Tetragonal CaMg2Ga4 from first principles

The starting structure is a calculated one from the Alexandria database (agm003465171).

Method
Our DFT code relaxed the cell in r2SCAN, with our DFT code's soft PAW datasets, plane waves to 500 eV, Gaussian smearing of 0.1 eV. A copy was also relaxed with the hybrid HSE06 (our DFT code), the machine-learned potential PET-MAD-S 1.6 and BEEF-vdW (VASP).

Computing times, on virtual CPUs of a shared AMD EPYC server
Method | k-points | One run
r2SCAN (our DFT code) | 9×9×9 | 65 s on 1 CPU
r2SCAN (GPAW) | 9×9×9 | not given
BEEF-vdW (VASP) | 9×9×9 | not given
r2SCAN+SOC (our DFT code) | 9×9×9 | 60 s on 2 CPUs
HSE06 (our DFT code) | 7×7×7 | 49 s on 6 CPUs
PET-MAD-S 1.6 | n/a | under 1 s on 1 CPU
One run is the wall time to compute the 7-atom cell from scratch, at fixed geometry with those k-points, plus any analysis of its bands, orbitals and charges, which differs between methods.

HSE06 tends to make a metal's bands too wide and its moments too large, so a GGA is often nearer to measurement. BEEF-vdW is a GGA with nonlocal correlation for dispersion forces, fitted with surface chemistry in mind. The density of states is a broadened average over interpolated bands, and can be 20% or more from the value at the Fermi level itself. A review of the runs doubts the density of states from HSE06 (our DFT code), as the k-mesh, or the interpolation on it, may be too coarse.

Structure
The crystal is tetragonal (I4/mmm). Its primitive cell in extended XYZ format, in Å:
7
Lattice="-3.5017 3.5017 2.8494 3.5017 -3.5017 2.8494 3.5017 3.5017 -2.8494" pbc="T T T"
Mg 0 3.502 1.425
Mg 3.502 0 1.425
Ca 0 0 0
Ga 2.155 2.155 0
Ga 1.347 1.347 2.849
Ga 1.347 -1.347 2.849
Ga -1.347 1.347 2.849

Properties
Property | Method and value
Formation energy (eV/atom) | r2SCAN gives −0.263, HSE06 gives −0.239, PET-MAD-S 1.6 gives −0.287, BEEF-vdW gives −0.241
Volume per atom (Å³) | r2SCAN gives 19.97, HSE06 gives 20.42, PET-MAD-S 1.6 gives 19.99, BEEF-vdW gives 21.06
Density of states at E_F (states/eV per atom) | r2SCAN gives 0.43, HSE06 gives 0.36, BEEF-vdW gives 0.48
Highest phonon at Γ (cm⁻¹) | HSE06 gives 351, PET-MAD-S 1.6 gives 335

It has no band gap in r2SCAN. It has none in HSE06 either.

Stability
At 0 K, PBEsol in our DFT code finds it unstable against strain, though HSE06 finds no imaginary vibration at the zone centre.